Relaxed structures: Cd4SSe2Te

Films of Cd4SSe2Te with (100) faces were cut to different thicknesses. Each has the bulk's composition, and bare surfaces. Indices refer to the conventional cell of the ordered crystal (I-42m). On the tetragonal axes of the simpler crystal in which S and Te aren't told apart, (100) is of the type {110}. The in-plane lattice was held at the bulk's, and all atoms relaxed.

Cd4SSe2Te (I-42m), relaxed in HSE06:
{"group": "I-42m", "cell": {"a": 6.188, "c": 12.327}, "sites": [["Cd", "8i", 0.2322, 0.2322, 0.6264], ["S", "2b", 0, 0, 0.5], ["Se", "4d", 0, 0.5, 0.25], ["Te", "2a", 0, 0, 0]]}

The (100) surface of Cd4SSe2Te (I-42m), 6.1 Å film, relaxed in HSE06:
16
Lattice="12.3278 0 0 0 6.1882 0 0 0 18.9012" pbc="T T F"
Te 6.164 3.094 7.188
Se 2.725 0 7.915
Se 9.603 0 7.915
S 0 3.094 8.495
Cd 4.595 1.555 9.052
Cd 7.733 1.555 9.052
Cd 4.595 4.633 9.052
Cd 7.733 4.633 9.052
Cd 1.569 1.539 9.849
Cd 10.759 1.539 9.849
Cd 1.569 4.649 9.849
Cd 10.759 4.649 9.849
S 6.164 0 10.407
Se 3.439 3.094 10.986
Se 8.889 3.094 10.986
Te 0 0 11.713

The (100) surface of Cd4SSe2Te (I-42m), 6.1 Å film, relaxed in PBEsol:
16
Lattice="12.1985 0 0 0 6.1225 0 0 0 18.9012" pbc="T T F"
Te 6.099 3.061 7.25
Se 2.74 0 7.884
Se 9.459 0 7.884
S 0 3.061 8.387
Cd 4.556 1.537 9.122
Cd 7.643 1.537 9.122
Cd 4.556 4.585 9.122
Cd 7.643 4.585 9.122
Cd 1.544 1.524 9.78
Cd 10.655 1.524 9.78
Cd 1.543 4.599 9.78
Cd 10.655 4.599 9.78
S 6.099 0 10.514
Se 3.359 3.061 11.018
Se 8.839 3.061 11.018
Te 0 0 11.651

The (100) surface of Cd4SSe2Te (I-42m), 6.1 Å film, relaxed in r2SCAN:
16
Lattice="12.319 0 0 0 6.1778 0 0 0 18.9012" pbc="T T F"
Te 6.16 3.089 7.194
Se 2.739 0 7.899
Se 9.58 0 7.899
S 0 3.089 8.453
Cd 4.596 1.555 9.076
Cd 7.723 1.555 9.076
Cd 4.596 4.623 9.076
Cd 7.723 4.623 9.076
Cd 1.564 1.534 9.826
Cd 10.755 1.534 9.826
Cd 1.564 4.644 9.826
Cd 10.755 4.644 9.826
S 6.16 0 10.448
Se 3.42 3.089 11.002
Se 8.899 3.089 11.002
Te 0 0 11.707

The (100) surface of Cd4SSe2Te (I-42m), 9.2 Å film, relaxed in HSE06:
24
Lattice="12.3278 0 0 0 6.1882 0 0 0 21.9626" pbc="T T F"
Te 6.164 3.094 7.46
Cd 10.612 1.551 7.641
Cd 1.716 4.637 7.641
Se 3.348 0.263 7.735
Se 8.98 5.925 7.735
S 0 3.094 8.281
Cd 7.364 1.498 9.3
Cd 4.963 4.69 9.3
Cd 1.887 1.532 9.513
Cd 10.441 4.656 9.513
Te 0 0 10.981
S 6.164 0 10.981
Se 3.346 3.094 10.981
Se 8.981 3.094 10.981
Cd 10.441 1.532 12.449
Cd 1.887 4.656 12.449
Cd 4.963 1.498 12.663
Cd 7.364 4.69 12.663
S 0 3.094 13.682
Se 8.98 0.263 14.227
Se 3.348 5.925 14.227
Cd 1.716 1.551 14.322
Cd 10.612 4.637 14.322
Te 6.164 3.094 14.502

The (100) surface of Cd4SSe2Te (I-42m), 9.2 Å film, relaxed in PBEsol:
24
Lattice="12.1985 0 0 0 6.1225 0 0 0 21.9626" pbc="T T F"
Te 6.099 3.061 7.509
Se 3.389 0.318 7.783
Cd 10.462 1.493 7.772
Cd 1.736 4.63 7.772
Se 8.81 5.804 7.783
S 0 3.061 8.321
Cd 7.316 1.468 9.331
Cd 4.883 4.655 9.331
Cd 1.851 1.537 9.513
Cd 10.348 4.585 9.513
Te 0 0 10.981
S 6.099 0 10.981
Se 3.328 3.061 10.981
Se 8.871 3.061 10.981
Cd 10.348 1.537 12.45
Cd 1.851 4.585 12.45
Cd 4.883 1.468 12.631
Cd 7.316 4.655 12.631
S 0 3.061 13.642
Se 8.81 0.318 14.18
Cd 1.736 1.493 14.19
Cd 10.462 4.63 14.19
Se 3.389 5.804 14.18
Te 6.099 3.061 14.453

The (100) surface of Cd4SSe2Te (I-42m), 9.2 Å film, relaxed in r2SCAN:
24
Lattice="12.319 0 0 0 6.1778 0 0 0 21.9626" pbc="T T F"
Te 6.16 3.089 7.451
Se 3.371 0.28 7.747
Cd 10.582 1.54 7.718
Cd 1.737 4.638 7.718
Se 8.948 5.898 7.747
S 0 3.089 8.309
Cd 7.354 1.492 9.296
Cd 4.965 4.686 9.296
Cd 1.889 1.537 9.515
Cd 10.43 4.641 9.515
Te 0 0 10.981
S 6.16 0 10.981
Se 3.363 3.089 10.981
Se 8.956 3.089 10.981
Cd 10.43 1.537 12.448
Cd 1.889 4.641 12.448
Cd 4.965 1.492 12.666
Cd 7.354 4.686 12.666
S 0 3.089 13.653
Se 8.948 0.28 14.215
Cd 1.737 1.54 14.244
Cd 10.582 4.638 14.244
Se 3.371 5.898 14.215
Te 6.16 3.089 14.512

The (100) surface of Cd4SSe2Te (I-42m), 12.2 Å film, relaxed in HSE06:
32
Lattice="12.3278 0 0 0 6.1882 0 0 0 25.0239" pbc="T T F"
Te 6.164 3.094 7.47
Se 3.351 0.29 7.75
Cd 10.62 1.52 7.676
Cd 1.708 4.668 7.676
Se 8.977 5.898 7.75
S 0 3.094 8.256
Cd 7.393 1.488 9.273
Cd 4.935 4.7 9.273
Cd 1.86 1.532 9.533
Cd 10.468 4.657 9.533
Te 0 0 10.978
S 6.164 0 10.967
Se 9.114 2.944 10.969
Se 3.214 3.244 10.969
Cd 4.591 1.413 12.369
Cd 7.737 4.775 12.369
Cd 10.755 1.681 12.655
Cd 1.573 4.507 12.655
Te 6.164 3.094 14.046
Se 2.95 0.15 14.055
S 0 3.094 14.057
Se 9.378 6.038 14.055
Cd 8.024 1.563 15.491
Cd 4.304 4.626 15.491
Cd 1.229 1.606 15.751
Cd 11.099 4.582 15.751
S 6.164 0 16.768
Cd 4.456 1.574 17.348
Se 9.515 2.804 17.274
Se 2.813 3.385 17.274
Cd 7.872 4.614 17.348
Te 0 0 17.554

The (100) surface of Cd4SSe2Te (I-42m), 12.2 Å film, relaxed in PBEsol:
32
Lattice="12.1985 0 0 0 6.1225 0 0 0 25.0239" pbc="T T F"
Te 6.099 3.061 7.556
Se 3.405 0.376 7.828
Se 8.793 5.747 7.828
Cd 10.49 1.411 7.87
Cd 1.709 4.711 7.87
S 0 3.061 8.286
Cd 7.337 1.436 9.328
Cd 4.862 4.687 9.328
Cd 1.838 1.588 9.547
Cd 10.36 4.535 9.547
Te 0 0 10.943
S 6.099 0 11.016
Se 9 2.864 11
Se 3.198 3.258 11
Cd 4.552 1.431 12.373
Cd 7.647 4.691 12.373
Cd 10.651 1.63 12.651
Cd 1.548 4.493 12.651
Se 2.901 0.197 14.024
S 0 3.061 14.008
Se 9.297 5.926 14.024
Te 6.099 3.061 14.081
Cd 7.938 1.473 15.477
Cd 4.261 4.649 15.477
Cd 1.238 1.626 15.696
Cd 10.961 4.497 15.696
S 6.099 0 16.738
Cd 4.39 1.65 17.153
Se 9.505 2.685 17.196
Se 2.694 3.437 17.196
Cd 7.808 4.473 17.153
Te 0 0 17.468

The (100) surface of Cd4SSe2Te (I-42m), 12.2 Å film, relaxed in r2SCAN:
32
Lattice="12.319 0 0 0 6.1778 0 0 0 25.0239" pbc="T T F"
Te 6.16 3.089 7.47
Se 3.377 0.323 7.776
Cd 10.595 1.492 7.776
Cd 1.724 4.686 7.776
Se 8.942 5.855 7.776
S 0 3.089 8.278
Cd 7.379 1.472 9.273
Cd 4.94 4.706 9.273
Cd 1.86 1.554 9.545
Cd 10.459 4.624 9.545
Te 0 0 10.976
S 6.16 0 10.981
Se 9.096 2.908 10.972
Se 3.223 3.27 10.972
Cd 4.582 1.422 12.361
Cd 7.737 4.756 12.361
Cd 10.741 1.667 12.663
Cd 1.578 4.511 12.663
S 0 3.089 14.043
Te 6.16 3.089 14.048
Se 2.937 0.181 14.052
Se 9.382 5.997 14.052
Cd 8.019 1.535 15.479
Cd 4.3 4.643 15.479
Cd 1.22 1.617 15.751
Cd 11.099 4.561 15.751
S 6.16 0 16.746
Cd 4.435 1.597 17.247
Se 9.536 2.766 17.248
Se 2.783 3.411 17.248
Cd 7.884 4.581 17.247
Te 0 0 17.554

The (100) surface of Cd4SSe2Te (I-42m), 15.3 Å film, relaxed in HSE06:
40
Lattice="12.3278 0 0 0 6.1882 0 0 0 28.0852" pbc="T T F"
Te 6.164 3.094 7.455
Cd 10.604 1.546 7.636
Cd 1.724 4.642 7.636
Se 3.35 0.279 7.721
Se 8.978 5.909 7.721
S 0 3.094 8.237
Cd 7.387 1.487 9.262
Cd 4.941 4.701 9.262
Cd 1.852 1.509 9.503
Cd 10.475 4.679 9.503
S 6.164 0 10.949
Se 9.121 2.972 10.935
Se 3.206 3.216 10.935
Te 0 0 10.982
Cd 4.619 1.439 12.374
Cd 7.709 4.749 12.374
Cd 10.734 1.69 12.615
Cd 1.594 4.498 12.615
Se 3.081 0 14.043
Se 9.247 0 14.043
S 0 3.094 14.043
Te 6.164 3.094 14.043
Cd 1.594 1.69 15.47
Cd 10.734 4.498 15.47
Cd 7.709 1.439 15.712
Cd 4.619 4.749 15.712
Te 0 0 17.103
S 6.164 0 17.136
Se 3.206 2.972 17.15
Se 9.121 3.216 17.15
Cd 10.475 1.509 18.583
Cd 1.852 4.679 18.583
Cd 4.941 1.487 18.823
Cd 7.387 4.701 18.823
S 0 3.094 19.849
Se 8.978 0.279 20.364
Cd 1.724 1.546 20.449
Cd 10.604 4.642 20.449
Se 3.35 5.909 20.364
Te 6.164 3.094 20.631

The (100) surface of Cd4SSe2Te (I-42m), 15.3 Å film, relaxed in PBEsol:
40
Lattice="12.1985 0 0 0 6.1225 0 0 0 28.0852" pbc="T T F"
Te 6.099 3.061 7.551
Se 3.403 0.344 7.809
Cd 10.457 1.469 7.819
Cd 1.742 4.653 7.819
Se 8.795 5.778 7.809
S 0 3.061 8.29
Cd 7.33 1.449 9.34
Cd 4.868 4.673 9.34
Cd 1.824 1.537 9.525
Cd 10.374 4.586 9.525
Te 0 0 10.983
S 6.099 0 11.009
Se 9.017 2.917 10.974
Se 3.181 3.206 10.974
Cd 4.558 1.427 12.397
Cd 7.641 4.696 12.397
Cd 10.637 1.665 12.625
Cd 1.561 4.457 12.625
Se 3.034 0 14.043
Se 9.165 0 14.043
S 0 3.061 14.043
Te 6.099 3.061 14.043
Cd 1.561 1.665 15.46
Cd 10.637 4.457 15.46
Cd 7.641 1.427 15.689
Cd 4.558 4.696 15.689
Te 0 0 17.102
S 6.099 0 17.076
Se 3.181 2.917 17.111
Se 9.017 3.206 17.111
Cd 10.374 1.537 18.56
Cd 1.824 4.586 18.56
Cd 4.868 1.449 18.745
Cd 7.33 4.673 18.745
S 0 3.061 19.796
Se 8.795 0.344 20.276
Cd 1.742 1.469 20.267
Cd 10.457 4.653 20.267
Se 3.403 5.778 20.276
Te 6.099 3.061 20.534

The (100) surface of Cd4SSe2Te (I-42m), 15.3 Å film, relaxed in r2SCAN:
40
Lattice="12.319 0 0 0 6.1778 0 0 0 28.0852" pbc="T T F"
Te 6.16 3.089 7.454
Se 3.375 0.302 7.745
Cd 10.574 1.529 7.732
Cd 1.745 4.648 7.732
Se 8.944 5.876 7.745
S 0 3.089 8.264
Cd 7.372 1.476 9.265
Cd 4.947 4.702 9.265
Cd 1.852 1.52 9.512
Cd 10.467 4.658 9.512
Se 9.104 2.949 10.937
Se 3.215 3.229 10.937
Te 0 0 10.987
S 6.16 0 10.963
Cd 4.61 1.439 12.374
Cd 7.709 4.739 12.374
Cd 10.725 1.69 12.619
Cd 1.594 4.488 12.619
Se 3.077 0 14.043
Se 9.242 0 14.043
S 0 3.089 14.043
Te 6.16 3.089 14.043
Cd 1.594 1.69 15.466
Cd 10.725 4.488 15.466
Cd 7.709 1.439 15.711
Cd 4.61 4.739 15.711
Te 0 0 17.098
S 6.16 0 17.122
Se 3.215 2.949 17.148
Se 9.104 3.229 17.148
Cd 10.467 1.52 18.574
Cd 1.852 4.658 18.574
Cd 4.947 1.476 18.82
Cd 7.372 4.702 18.82
S 0 3.089 19.821
Se 8.944 0.302 20.341
Se 3.375 5.876 20.341
Cd 1.745 1.529 20.354
Cd 10.574 4.648 20.354
Te 6.16 3.089 20.631
